Relaxed structures: Ca5In

In Ca5In, one In atom in 4 was replaced by Mg, Ag or Pb. All runs used one cell of 24 atoms, in which the atoms and the lattice relaxed.

Ca5In (P4/mmm), relaxed in r2SCAN (our DFT code):
{"group": "P4/mmm", "cell": {"a": 3.894, "c": 15.074}, "sites": [["Ca", "1a", 0, 0, 0], ["Ca", "2g", 0, 0, 0.3766], ["Ca", "2h", 0.5, 0.5, 0.1862], ["In", "1d", 0.5, 0.5, 0.5]]}

Ca5In (P4/mmm), relaxed in r2SCAN+rVV10 (our DFT code):
{"group": "P4/mmm", "cell": {"a": 3.872, "c": 15.054}, "sites": [["Ca", "1a", 0, 0, 0], ["Ca", "2g", 0, 0, 0.3763], ["Ca", "2h", 0.5, 0.5, 0.1863], ["In", "1d", 0.5, 0.5, 0.5]]}

Ca5In (P4/mmm), relaxed in HSE06 (our DFT code):
{"group": "P4/mmm", "cell": {"a": 3.927, "c": 15.011}, "sites": [["Ca", "1a", 0, 0, 0], ["Ca", "2g", 0, 0, 0.3755], ["Ca", "2h", 0.5, 0.5, 0.1861], ["In", "1d", 0.5, 0.5, 0.5]]}

Ca5In (P4/mmm), relaxed in HISS (our DFT code):
{"group": "P4/mmm", "cell": {"a": 3.95, "c": 15.055}, "sites": [["Ca", "1a", 0, 0, 0], ["Ca", "2g", 0, 0, 0.3771], ["Ca", "2h", 0.5, 0.5, 0.1872], ["In", "1d", 0.5, 0.5, 0.5]]}

Ca5In (P4/mmm), relaxed in LDA (CP2K):
{"group": "P4/mmm", "cell": {"a": 3.78, "c": 14.82}, "sites": [["Ca", "1a", 0, 0, 0], ["Ca", "2g", 0, 0, 0.3767], ["Ca", "2h", 0.5, 0.5, 0.187], ["In", "1d", 0.5, 0.5, 0.5]]}

Mg substituting for In in Ca5In (P4/mmm), 1 in 4, relaxed in r2SCAN (our DFT code) (doubtful: the k-mesh, or the interpolation on it, may be too coarse):
{"group": "I4/mmm", "cell": {"a": 7.752, "c": 30.524}, "sites": [["Ca", "4e", 0, 0, 0.1579], ["Ca", "4e", 0, 0, 0.3438], ["Ca", "8f", 0.25, 0.25, 0.25], ["Ca", "8g", 0, 0.5, 0.1575], ["Ca", "16m", 0.2478, 0.2478, 0.0631], ["In", "2a", 0, 0, 0], ["In", "4c", 0, 0.5, 0], ["Mg", "2b", 0, 0, 0.5]]}

Mg substituting for In in Ca5In (P4/mmm), 1 in 4, relaxed in PBEsol (our DFT code):
{"group": "I4/mmm", "cell": {"a": 7.63, "c": 29.94}, "sites": [["Ca", "4e", 0, 0, 0.1584], ["Ca", "4e", 0, 0, 0.3431], ["Ca", "8f", 0.25, 0.25, 0.25], ["Ca", "8g", 0, 0.5, 0.1578], ["Ca", "16m", 0.2476, 0.2476, 0.0641], ["In", "2a", 0, 0, 0], ["In", "4c", 0, 0.5, 0], ["Mg", "2b", 0, 0, 0.5]]}

Mg substituting for In in Ca5In (P4/mmm), 1 in 4, relaxed in r2SCAN+rVV10 (our DFT code) (doubtful: the k-mesh, or the interpolation on it, may be too coarse):
{"group": "I4/mmm", "cell": {"a": 7.713, "c": 30.457}, "sites": [["Ca", "4e", 0, 0, 0.1579], ["Ca", "4e", 0, 0, 0.3438], ["Ca", "8f", 0.25, 0.25, 0.25], ["Ca", "8g", 0, 0.5, 0.1574], ["Ca", "16m", 0.2476, 0.2476, 0.0632], ["In", "2a", 0, 0, 0], ["In", "4c", 0, 0.5, 0], ["Mg", "2b", 0, 0, 0.5]]}

Mg substituting for In in Ca5In (P4/mmm), 1 in 4, relaxed in HSE06 (our DFT code) (doubtful: the k-mesh, or the interpolation on it, may be too coarse):
{"group": "I4/mmm", "cell": {"a": 7.814, "c": 30.426}, "sites": [["Ca", "4e", 0, 0, 0.1577], ["Ca", "4e", 0, 0, 0.3437], ["Ca", "8f", 0.25, 0.25, 0.25], ["Ca", "8g", 0, 0.5, 0.1575], ["Ca", "16m", 0.2488, 0.2488, 0.0635], ["In", "2a", 0, 0, 0], ["In", "4c", 0, 0.5, 0], ["Mg", "2b", 0, 0, 0.5]]}

Mg substituting for In in Ca5In (P4/mmm), 1 in 4, relaxed in HISS (our DFT code) (doubtful: the k-mesh, or the interpolation on it, may be too coarse):
{"group": "I4/mmm", "cell": {"a": 7.841, "c": 30.667}, "sites": [["Ca", "4e", 0, 0, 0.1573], ["Ca", "4e", 0, 0, 0.3442], ["Ca", "8f", 0.25, 0.25, 0.25], ["Ca", "8g", 0, 0.5, 0.1572], ["Ca", "16m", 0.2486, 0.2486, 0.0631], ["In", "2a", 0, 0, 0], ["In", "4c", 0, 0.5, 0], ["Mg", "2b", 0, 0, 0.5]]}

Mg substituting for In in Ca5In (P4/mmm), 1 in 4, relaxed in LDA (CP2K):
{"group": "I4/mmm", "cell": {"a": 7.566, "c": 29.767}, "sites": [["Ca", "4e", 0, 0, 0.1578], ["Ca", "4e", 0, 0, 0.3442], ["Ca", "8f", 0.25, 0.25, 0.25], ["Ca", "8g", 0, 0.5, 0.1569], ["Ca", "16m", 0.2462, 0.2462, 0.0628], ["In", "2a", 0, 0, 0], ["In", "4c", 0, 0.5, 0], ["Mg", "2b", 0, 0, 0.5]]}

Ag substituting for In in Ca5In (P4/mmm), 1 in 4, relaxed in r2SCAN (our DFT code) (doubtful: the k-mesh, or the interpolation on it, may be too coarse):
{"group": "I4/mmm", "cell": {"a": 7.714, "c": 30.496}, "sites": [["Ag", "2b", 0, 0, 0.5], ["Ca", "4e", 0, 0, 0.156], ["Ca", "4e", 0, 0, 0.3424], ["Ca", "8f", 0.25, 0.25, 0.25], ["Ca", "8g", 0, 0.5, 0.1562], ["Ca", "16m", 0.2454, 0.2454, 0.439], ["In", "2a", 0, 0, 0], ["In", "4c", 0, 0.5, 0]]}

Ag substituting for In in Ca5In (P4/mmm), 1 in 4, relaxed in PBEsol (our DFT code) (doubtful: the k-mesh, or the interpolation on it, may be too coarse):
{"group": "I4/mmm", "cell": {"a": 7.613, "c": 29.723}, "sites": [["Ag", "2b", 0, 0, 0.5], ["Ca", "4e", 0, 0, 0.1562], ["Ca", "4e", 0, 0, 0.3418], ["Ca", "8f", 0.25, 0.25, 0.25], ["Ca", "8g", 0, 0.5, 0.1565], ["Ca", "16m", 0.2451, 0.2451, 0.4381], ["In", "2a", 0, 0, 0], ["In", "4c", 0, 0.5, 0]]}

Ag substituting for In in Ca5In (P4/mmm), 1 in 4, relaxed in r2SCAN+rVV10 (our DFT code) (doubtful: the k-mesh, or the interpolation on it, may be too coarse):
{"group": "I4/mmm", "cell": {"a": 7.676, "c": 30.389}, "sites": [["Ag", "2b", 0, 0, 0.5], ["Ca", "4e", 0, 0, 0.1558], ["Ca", "4e", 0, 0, 0.3425], ["Ca", "8f", 0.25, 0.25, 0.25], ["Ca", "8g", 0, 0.5, 0.1561], ["Ca", "16m", 0.2454, 0.2454, 0.4389], ["In", "2a", 0, 0, 0], ["In", "4c", 0, 0.5, 0]]}

Ag substituting for In in Ca5In (P4/mmm), 1 in 4, relaxed in HSE06 (our DFT code) (doubtful: the k-mesh, or the interpolation on it, may be too coarse):
{"group": "I4/mmm", "cell": {"a": 7.764, "c": 30.549}, "sites": [["Ag", "2b", 0, 0, 0.5], ["Ca", "4e", 0, 0, 0.1564], ["Ca", "4e", 0, 0, 0.3422], ["Ca", "8f", 0.25, 0.25, 0.25], ["Ca", "8g", 0, 0.5, 0.1567], ["Ca", "16m", 0.2462, 0.2462, 0.438], ["In", "2a", 0, 0, 0], ["In", "4c", 0, 0.5, 0]]}

Ag substituting for In in Ca5In (P4/mmm), 1 in 4, relaxed in HISS (our DFT code) (doubtful: the k-mesh, or the interpolation on it, may be too coarse):
{"group": "I4/mmm", "cell": {"a": 7.781, "c": 30.901}, "sites": [["Ag", "2b", 0, 0, 0.5], ["Ca", "4e", 0, 0, 0.1562], ["Ca", "4e", 0, 0, 0.3427], ["Ca", "8f", 0.25, 0.25, 0.25], ["Ca", "8g", 0, 0.5, 0.1564], ["Ca", "16m", 0.2466, 0.2466, 0.4383], ["In", "2a", 0, 0, 0], ["In", "4c", 0, 0.5, 0]]}

Ag substituting for In in Ca5In (P4/mmm), 1 in 4, relaxed in LDA (CP2K) (doubtful: the k-mesh, or the interpolation on it, may be too coarse):
{"group": "I4/mmm", "cell": {"a": 7.529, "c": 29.596}, "sites": [["Ag", "2b", 0, 0, 0.5], ["Ca", "4e", 0, 0, 0.1552], ["Ca", "4e", 0, 0, 0.3429], ["Ca", "8f", 0.25, 0.25, 0.25], ["Ca", "8g", 0, 0.5, 0.1554], ["Ca", "16m", 0.2453, 0.2453, 0.4394], ["In", "2a", 0, 0, 0], ["In", "4c", 0, 0.5, 0]]}

Pb substituting for In in Ca5In (P4/mmm), 1 in 4, relaxed in r2SCAN (our DFT code) (doubtful: the k-mesh, or the interpolation on it, may be too coarse):
{"group": "I4/mmm", "cell": {"a": 7.815, "c": 30.062}, "sites": [["Ca", "4e", 0, 0, 0.157], ["Ca", "4e", 0, 0, 0.3424], ["Ca", "8f", 0.25, 0.25, 0.25], ["Ca", "8g", 0, 0.5, 0.1569], ["Ca", "16m", 0.2499, 0.2499, 0.0618], ["In", "2a", 0, 0, 0], ["In", "4c", 0, 0.5, 0], ["Pb", "2b", 0, 0, 0.5]]}

Pb substituting for In in Ca5In (P4/mmm), 1 in 4, relaxed in PBEsol (our DFT code) (doubtful: the k-mesh, or the interpolation on it, may be too coarse):
{"group": "I4/mmm", "cell": {"a": 7.696, "c": 29.471}, "sites": [["Ca", "4e", 0, 0, 0.1575], ["Ca", "4e", 0, 0, 0.342], ["Ca", "8f", 0.25, 0.25, 0.25], ["Ca", "8g", 0, 0.5, 0.1574], ["Ca", "16m", 0.2494, 0.2494, 0.0629], ["In", "2a", 0, 0, 0], ["In", "4c", 0, 0.5, 0], ["Pb", "2b", 0, 0, 0.5]]}

Pb substituting for In in Ca5In (P4/mmm), 1 in 4, relaxed in r2SCAN+rVV10 (our DFT code) (doubtful: the k-mesh, or the interpolation on it, may be too coarse):
{"group": "I4/mmm", "cell": {"a": 7.774, "c": 29.983}, "sites": [["Ca", "4e", 0, 0, 0.1569], ["Ca", "4e", 0, 0, 0.3425], ["Ca", "8f", 0.25, 0.25, 0.25], ["Ca", "8g", 0, 0.5, 0.1568], ["Ca", "16m", 0.2498, 0.2498, 0.0619], ["In", "2a", 0, 0, 0], ["In", "4c", 0, 0.5, 0], ["Pb", "2b", 0, 0, 0.5]]}

Pb substituting for In in Ca5In (P4/mmm), 1 in 4, relaxed in HSE06 (our DFT code) (doubtful: the k-mesh, or the interpolation on it, may be too coarse):
{"group": "I4/mmm", "cell": {"a": 7.893, "c": 29.848}, "sites": [["Ca", "4e", 0, 0, 0.1569], ["Ca", "4e", 0, 0, 0.3423], ["Ca", "8f", 0.25, 0.25, 0.25], ["Ca", "8g", 0, 0.5, 0.1568], ["Ca", "16m", 0.2498, 0.2498, 0.4378], ["In", "2a", 0, 0, 0], ["In", "4c", 0, 0.5, 0], ["Pb", "2b", 0, 0, 0.5]]}

Pb substituting for In in Ca5In (P4/mmm), 1 in 4, relaxed in HISS (our DFT code) (doubtful: the k-mesh, or the interpolation on it, may be too coarse):
{"group": "I4/mmm", "cell": {"a": 7.923, "c": 30.078}, "sites": [["Ca", "4e", 0, 0, 0.1565], ["Ca", "4e", 0, 0, 0.3426], ["Ca", "8f", 0.25, 0.25, 0.25], ["Ca", "8g", 0, 0.5, 0.1564], ["Ca", "16m", 0.2495, 0.2495, 0.4384], ["In", "2a", 0, 0, 0], ["In", "4c", 0, 0.5, 0], ["Pb", "2b", 0, 0, 0.5]]}

Pb substituting for In in Ca5In (P4/mmm), 1 in 4, relaxed in LDA (CP2K) (doubtful: the k-mesh, or the interpolation on it, may be too coarse):
{"group": "I4/mmm", "cell": {"a": 7.589, "c": 29.521}, "sites": [["Ca", "4e", 0, 0, 0.1567], ["Ca", "4e", 0, 0, 0.3431], ["Ca", "8f", 0.25, 0.25, 0.25], ["Ca", "8g", 0, 0.5, 0.1566], ["Ca", "16m", 0.2496, 0.2496, 0.0618], ["In", "2a", 0, 0, 0], ["In", "4c", 0, 0.5, 0], ["Pb", "2b", 0, 0, 0.5]]}
